Relaxed structures: KS3I

In KS3I, every S atom was replaced by O or Se. Each began in the structure of KS3I, and the atoms and the lattice relaxed within its symmetry.

KSe3I (R3m), unstable to distortion according to a learned potential, relaxed in PBEsol (VASP):
{"group": "R3m", "cell": {"a": 7.849, "c": 10.254}, "sites": [["I", "3a", 0, 0, 0.3834], ["K", "3a", 0, 0, 0.0505], ["Se", "9b", 0.2071, 0.1036, 0.7571]]}

KSe3I (R3m), held on the lattice of KS3I, relaxed in PBEsol (VASP):
{"group": "R3m", "cell": {"a": 6.969, "c": 10.294}, "sites": [["I", "3a", 0, 0, 0.3468], ["K", "3a", 0, 0, 0.0422], ["Se", "9b", 0.2168, 0.4337, 0.4387]]}
